Tetragonal Ti2GeO6 from first principles

The starting structure is a calculated one from the Alexandria database (agm003503354).

HSE06: hybrid DFT (our DFT code), gave the structure
r2SCAN: meta-GGA DFT (our DFT code), relaxed for itself
LDA+U: local-orbital DFT (SIESTA; U = 2.5 eV on Ti 3d), at the HSE06 geometry

Computing times, on virtual CPUs of a shared AMD EPYC server
Method | k-points | One run
HSE06 (our DFT code) | 4×4×2 | 76 s on 1 CPU
r2SCAN (our DFT code) | 4×4×2 | 30 s on 1 CPU
LDA+U (SIESTA) | 4×4×2 | not given
r2SCAN+D3(BJ)-ATM (our DFT code) | 4×4×2 | 14 s on 1 CPU
TASK (VASP) | 4×4×2 | not given
HISS (our DFT code) | 3×3×1 | 29 s on 1 CPU
One run is the wall time to compute the 18-atom cell from scratch, at fixed geometry with those k-points, plus any analysis of its bands, orbitals and charges, which differs between methods.

data_Ti2GeO6
_symmetry_space_group_name_H-M 'P42/mnm'
_symmetry_Int_Tables_number 136
_cell_length_a 4.522
_cell_length_b 4.522
_cell_length_c 8.779
_cell_angle_alpha 90
_cell_angle_beta 90
_cell_angle_gamma 90
loop_
_atom_site_label
_atom_site_fract_x
_atom_site_fract_y
_atom_site_fract_z
O1 0.3009 0.3009 0
O2 0.3079 0.3079 0.3382
Ti1 0 0 0.3345
Ge1 0 0 0

Ti has 6 O at 1.93 to 1.97 Å; Ge has 6 O at 1.88 to 1.92 Å.

At 0 K, PBEsol in our DFT code finds it unstable, with imaginary vibration at the zone centre (down to 47i cm⁻¹).

Band gap (eV): HSE06 gives 3.02, r2SCAN gives 1.77, LDA+U gives 1.48
Formation energy (eV/atom): HSE06 gives −2.669, r2SCAN gives −2.794
Volume per atom (Å³): HSE06 gives 9.97, r2SCAN gives 10.06
Harmonic-mean electron mass (m_e): r2SCAN gives 1.259, LDA+U gives 1.106
Harmonic-mean hole mass (m_e): r2SCAN gives 1.81, LDA+U gives 1.71

In HSE06 the gap is direct. The hybrid HISS in our DFT code disagrees on the band gap, giving 3.81 eV.